Li6CSe (R-3m)

This crystal was modelled from Na6CS (R-3m; itself made from Na3As by substitution) by replacing S by Se, then replacing Na by Li.

How was it computed?
We optimised the atoms and lattice with plane-wave PBEsol in VASP, keeping the symmetry. For comparison we relaxed it with the machine-learned potential SevenNet-l3i5.

Computing times, on virtual CPUs of a shared server
Method | k-points | One run
PBEsol (VASP) | 8×8×8 | 59 s on 1 CPU
SevenNet-l3i5 | n/a | under 1 s on 1 CPU
One run is the wall time to compute the 8-atom cell from scratch, at fixed geometry with those k-points, plus any analysis of its bands, orbitals and charges, which differs between methods.

An atom moved by 1.3 Å as the cell relaxed, so its bonds may not be those that it was built with. The cell's proportions changed by 46% as it relaxed. A machine-learned potential finds that this structure, once disturbed, distorts and gains at least 87 meV per atom. The formation energy's elemental references include diamond-cubic C.

What does the calculation predict?
Band gap (eV): PBEsol gives 0.32
Formation energy (eV/atom): PBEsol gives −0.200, SevenNet-l3i5 gives −0.267
Volume per atom (Å³): PBEsol gives 11.55, SevenNet-l3i5 gives 11.77
Bulk modulus (GPa): SevenNet-l3i5 gives 55
Harmonic-mean electron mass (m_e): PBEsol gives 0.436
Harmonic-mean hole mass (m_e): PBEsol gives 0.43
Highest TO phonon at Γ (cm⁻¹): SevenNet-l3i5 gives 547

In PBEsol the gap is indirect; the valence edge is mainly C p.

What is known of its stability?
At 0 K, local-orbital AM05 in the program SIESTA finds no imaginary vibration at the zone centre.

Where are the atoms?
data_Li6CSe
_symmetry_space_group_name_H-M 'R-3m'
_symmetry_Int_Tables_number 166
_cell_length_a 4.01
_cell_length_b 4.01
_cell_length_c 19.896
_cell_angle_alpha 90
_cell_angle_beta 90
_cell_angle_gamma 120
loop_
_atom_site_label
_atom_site_fract_x
_atom_site_fract_y
_atom_site_fract_z
C1 0 0 0
Li1 0 0 0.1074
Li2 0 0 0.26
Li3 0 0 0.3663
Se1 0 0 0.5